Crystal record: VNbCN (I41md)

The starting structure is that of NbN (Fm-3m), with 1/2 of the N replaced by C and 1/2 of the Nb replaced by V in one ordered arrangement.

How was it computed?
The geometry is from r2SCAN (our DFT code, 500 eV cutoff) under symmetry constraints. Single-point runs followed with the hybrid HSE06 (our DFT code). Values from PBEsol (our DFT code) follow a separate relaxation.

Computing times, on virtual CPUs of a shared AMD EPYC server
Method | k-points | One run
r2SCAN (our DFT code) | 13×13×13 | 1.9 min on 1 CPU
r2SCAN (GPAW) | 13×13×13 | not given
PBEsol (our DFT code) | 13×13×13 | 63 s on 1 CPU
mBEEF (VASP) | 13×13×13 | not given
rSCAN (VASP) | 13×13×13 | not given
HSE06 (our DFT code) | 11×11×11 | 64 s on 12 CPUs
PBEsol+DMFT (w2dynamics) | 12×12×12 | not given
One run is the wall time to compute the 8-atom cell from scratch, at fixed geometry with those k-points, plus any analysis of its bands, orbitals and charges, which differs between methods. DMFT's k-points and times are for primitive cells, which can have fewer atoms, and one run covers its bands and all the iterations of its loop.

The formation energy's elemental references include diamond-cubic C. HSE06 tends to make a metal's bands too wide and its moments too large, so a GGA is often nearer to measurement. The density of states is a broadened average over interpolated bands, and can be 20% or more from the value at the Fermi level itself.

What does the calculation predict?
Property | Method and value
Formation energy (eV/atom) | r2SCAN gives −0.868, PBEsol gives −0.845
Volume per atom (Å³) | r2SCAN gives 10.03, PBEsol gives 9.81
Bulk modulus (GPa) | PBEsol gives 310
Density of states at E_F (states/eV per atom) | r2SCAN gives 0.65, HSE06 gives 0.46, PBEsol gives 0.63
Shear modulus (GPa) | PBEsol gives 179

It has no band gap in r2SCAN, and the states at the Fermi level are mainly V d. It has none in HSE06 either. The machine-learned potential SevenNet-l3i5 disagrees on the shear modulus, giving 111 GPa. Dynamical mean-field theory (PBEsol+DMFT in w2dynamics; U = 3.1 eV and J = 0.48 eV on Nb d; U = 5.8 eV and J = 0.64 eV on V d; a static U of 6 eV on N p) describes the paramagnet at 600 K. Such results depend on U and J, and some true Mott insulators stay metals. The paramagnet is a Fermi liquid. It has a mass enhancement of 1.6 and no large unscreened d moment.

What is known of its stability?
At 0 K, PBEsol finds an imaginary vibration in a supercell of 512 atoms, which may only come from too few k-points.

Where are the atoms?
data_VNbCN
_symmetry_space_group_name_H-M 'I41md'
_symmetry_Int_Tables_number 109
_cell_length_a 4.306
_cell_length_b 4.306
_cell_length_c 8.657
_cell_angle_alpha 90
_cell_angle_beta 90
_cell_angle_gamma 90
loop_
_atom_site_label
_atom_site_fract_x
_atom_site_fract_y
_atom_site_fract_z
C1 0 0 0.7572
N1 0 0 0.2486
V1 0 0 0.9875
Nb1 0 0 0.5068